Relaxed structures: InAl4P3As2

In InAl4P3As2, a fraction x of the Al atoms was replaced by Ga. Every composition used one cell of 10 atoms with 4 of these sites, and the atoms and the lattice relaxed.

InAl4P3As2 (Imm2), relaxed in HSE06 (VASP):
{"group": "Imm2", "cell": {"a": 3.983, "b": 19.907, "c": 5.638}, "sites": [["Al", "4d", 0, 0.1994, 0.0109], ["Al", "4d", 0, 0.3998, 0.9929], ["As", "4d", 0, 0.3014, 0.257], ["In", "2a", 0, 0, 0.9928], ["P", "2b", 0, 0.5, 0.2171], ["P", "4d", 0, 0.1037, 0.2592]]}

InAl4P3As2 (Imm2), relaxed in PBEsol (VASP):
{"group": "Imm2", "cell": {"a": 3.984, "b": 19.902, "c": 5.632}, "sites": [["Al", "4d", 0, 0.1992, 0.011], ["Al", "4d", 0, 0.4, 0.9926], ["As", "4d", 0, 0.3015, 0.2567], ["In", "2a", 0, 0, 0.9927], ["P", "2b", 0, 0.5, 0.218], ["P", "4d", 0, 0.1033, 0.2593]]}

InAl4P3As2 (Imm2), relaxed in r2SCAN (VASP):
{"group": "Imm2", "cell": {"a": 3.984, "b": 19.914, "c": 5.639}, "sites": [["Al", "4d", 0, 0.1994, 0.9893], ["Al", "4d", 0, 0.3997, 0.007], ["As", "4d", 0, 0.3014, 0.743], ["In", "2a", 0, 0, 0.0069], ["P", "2b", 0, 0.5, 0.7836], ["P", "4d", 0, 0.1038, 0.7404]]}

InAl3GaP3As2 (Cm), relaxed in PBEsol (VASP):
{"group": "Cm", "cell": {"a": 20.655, "b": 3.979, "c": 5.635, "beta": 105.83}, "sites": [["Al", "2a", 0.199, 0, 0.2105], ["Al", "2a", 0.3007, 0.5, 0.8114], ["Al", "2a", 0.4002, 0, 0.3921], ["As", "2a", 0.1983, 0.5, 0.9554], ["As", "2a", 0.3016, 0, 0.5579], ["Ga", "2a", 0.1, 0.5, 0.5933], ["In", "2a", 0.0002, 0, 0.9928], ["P", "2a", 0.0001, 0.5, 0.7183], ["P", "2a", 0.1032, 0, 0.363], ["P", "2a", 0.3966, 0.5, 0.1554]]}

InAl3GaP3As2 (Cm), relaxed in r2SCAN (VASP):
{"group": "Cm", "cell": {"a": 20.678, "b": 3.981, "c": 5.642, "beta": 105.83}, "sites": [["Al", "2a", 0.1993, 0, 0.2104], ["Al", "2a", 0.3006, 0.5, 0.8109], ["Al", "2a", 0.3999, 0, 0.3921], ["As", "2a", 0.1987, 0.5, 0.9563], ["As", "2a", 0.3015, 0, 0.5583], ["Ga", "2a", 0.1002, 0.5, 0.5938], ["In", "2a", 0.0001, 0, 0.9931], ["P", "2a", 0.1037, 0, 0.3627], ["P", "2a", 0.3961, 0.5, 0.1554], ["P", "2a", 0.4999, 0, 0.717]]}

InAl2Ga2P3As2 (Cm), relaxed in HSE06 (VASP):
{"group": "Cm", "cell": {"a": 20.677, "b": 3.978, "c": 5.634, "beta": 105.81}, "sites": [["Al", "2a", 0.1993, 0, 0.2107], ["Al", "2a", 0.3999, 0, 0.3924], ["As", "2a", 0.1986, 0.5, 0.9567], ["As", "2a", 0.3015, 0, 0.5576], ["Ga", "2a", 0.1004, 0.5, 0.5937], ["Ga", "2a", 0.3005, 0.5, 0.8113], ["In", "2a", 0.4999, 0.5, 0.9927], ["P", "2a", 0.1035, 0, 0.3617], ["P", "2a", 0.3964, 0.5, 0.1557], ["P", "2a", 0.4999, 0, 0.7176]]}

InAl2Ga2P3As2 (Cm), relaxed in PBEsol (VASP):
{"group": "Cm", "cell": {"a": 20.654, "b": 3.976, "c": 5.625, "beta": 105.8}, "sites": [["Al", "2a", 0.1991, 0, 0.2108], ["Al", "2a", 0.4001, 0, 0.3921], ["As", "2a", 0.1985, 0.5, 0.9556], ["As", "2a", 0.3016, 0, 0.5585], ["Ga", "2a", 0.1002, 0.5, 0.5933], ["Ga", "2a", 0.3006, 0.5, 0.8116], ["In", "2a", 0.4999, 0.5, 0.9927], ["P", "2a", 0.0003, 0.5, 0.718], ["P", "2a", 0.1032, 0, 0.3625], ["P", "2a", 0.3963, 0.5, 0.155]]}

InAlGa3P3As2 (Cm), relaxed in PBEsol (VASP):
{"group": "Cm", "cell": {"a": 20.623, "b": 3.97, "c": 5.627, "beta": 105.83}, "sites": [["Al", "2a", 0.3008, 0.5, 0.8117], ["As", "2a", 0.1983, 0.5, 0.9556], ["As", "2a", 0.3015, 0, 0.5578], ["Ga", "2a", 0.1, 0.5, 0.5929], ["Ga", "2a", 0.199, 0, 0.2106], ["Ga", "2a", 0.4, 0, 0.3925], ["In", "2a", 0.0002, 0, 0.9928], ["P", "2a", 0.1035, 0, 0.3628], ["P", "2a", 0.3967, 0.5, 0.1555], ["P", "2a", 0.5, 0, 0.7177]]}

InAlGa3P3As2 (Cm), relaxed in r2SCAN (VASP):
{"group": "Cm", "cell": {"a": 20.666, "b": 3.977, "c": 5.639, "beta": 105.83}, "sites": [["Al", "2a", 0.3006, 0.5, 0.8113], ["As", "2a", 0.1986, 0.5, 0.9557], ["As", "2a", 0.3014, 0, 0.5591], ["Ga", "2a", 0.1002, 0.5, 0.5934], ["Ga", "2a", 0.1993, 0, 0.2106], ["Ga", "2a", 0.3998, 0, 0.3926], ["In", "2a", 0.0001, 0, 0.9929], ["P", "2a", 0.1037, 0, 0.3627], ["P", "2a", 0.3962, 0.5, 0.1546], ["P", "2a", 0.4999, 0, 0.7171]]}

InGa4P3As2 (Imm2), relaxed in HSE06 (VASP):
{"group": "Imm2", "cell": {"a": 3.969, "b": 19.865, "c": 5.631}, "sites": [["As", "4d", 0, 0.3014, 0.7428], ["Ga", "4d", 0, 0.1994, 0.9887], ["Ga", "4d", 0, 0.3997, 0.0071], ["In", "2a", 0, 0, 0.0073], ["P", "2b", 0, 0.5, 0.782], ["P", "4d", 0, 0.1035, 0.7418]]}

InGa4P3As2 (Imm2), relaxed in PBEsol (VASP):
{"group": "Imm2", "cell": {"a": 3.966, "b": 19.834, "c": 5.619}, "sites": [["As", "4d", 0, 0.3015, 0.7427], ["Ga", "4d", 0, 0.1993, 0.9883], ["Ga", "4d", 0, 0.3998, 0.0075], ["In", "2a", 0, 0, 0.0075], ["P", "2b", 0, 0.5, 0.7829], ["P", "4d", 0, 0.1035, 0.7414]]}

InGa4P3As2 (Imm2), relaxed in r2SCAN (VASP):
{"group": "Imm2", "cell": {"a": 3.974, "b": 19.879, "c": 5.634}, "sites": [["As", "4d", 0, 0.3014, 0.2575], ["Ga", "4d", 0, 0.1995, 0.0115], ["Ga", "4d", 0, 0.3997, 0.9928], ["In", "2a", 0, 0, 0.9926], ["P", "2b", 0, 0.5, 0.2167], ["P", "4d", 0, 0.1038, 0.2585]]}
